Orthorhombic HfGeTiO6 from first principles

This crystal was derived from HfZrTiO6 (Imm2; itself made from HfO2 by substitution) by replacing Zr by Ge.

The geometry is from r2SCAN (VASP, 520 eV cutoff) under symmetry constraints. Values from PBEsol (VASP) and the machine-learned potential MACE-MPA-0 follow a separate relaxation.

Computing times, on virtual CPUs of a shared Intel Xeon server
Method | k-points | One run
r2SCAN (VASP) | 9×9×9 | 3.7 min on 4 CPUs
PBEsol (VASP) | 9×9×9 | 2.1 min on 2 CPUs
r2SCAN+rVV10 (VASP) | 9×9×9 | 5.1 min on 2 CPUs
MACE-MPA-0 | n/a | under 1 s on 1 CPU
One run is the wall time to compute the 9-atom cell from scratch, at fixed geometry with those k-points, plus any analysis of its bands, orbitals and charges, which differs between methods.

A machine-learned potential finds that this structure, once disturbed, distorts and gains at least 342 meV per atom.

{"space_group": "Imm2 (No. 44)", "abc_angstrom": [3.53, 4.875, 10.111], "angles": [90, 90, 90], "sites": [["O", "4d", 0, 0.2519, 0.4927], ["O", "4d", 0, 0.2416, 0.1714], ["O", "4d", 0, 0.2587, 0.8386], ["Ti", "2a", 0, 0, 0.993], ["Ge", "2a", 0, 0, 0.3346], ["Hf", "2a", 0, 0, 0.6669]]}

Hf has 8 O at 2.15 to 2.17 Å; Ti has 8 O at 2.01 to 2.15 Å; Ge has 8 O at 2.02 to 2.12 Å.

At 0 K, MACE-MPA-0 finds it unstable, with imaginary vibration at the zone centre (down to 235i cm⁻¹).

Method | Band gap (eV) | Formation energy (eV/atom) | Volume per atom (Å³) | Harmonic-mean electron mass (m_e)
r2SCAN | 0.90 | −2.638 | 9.67 | 0.684
PBEsol | 0.41 | −2.514 | 9.63 | 0.593
MACE-MPA-0 | n/a | −2.587 | 9.83 | n/a

In r2SCAN the gap is indirect; the valence edge is mainly O p; the conduction edge is mainly Ti d and Ge s. Local-orbital PBEsol in the program CP2K has no result, as it relaxes the crystal to another structure.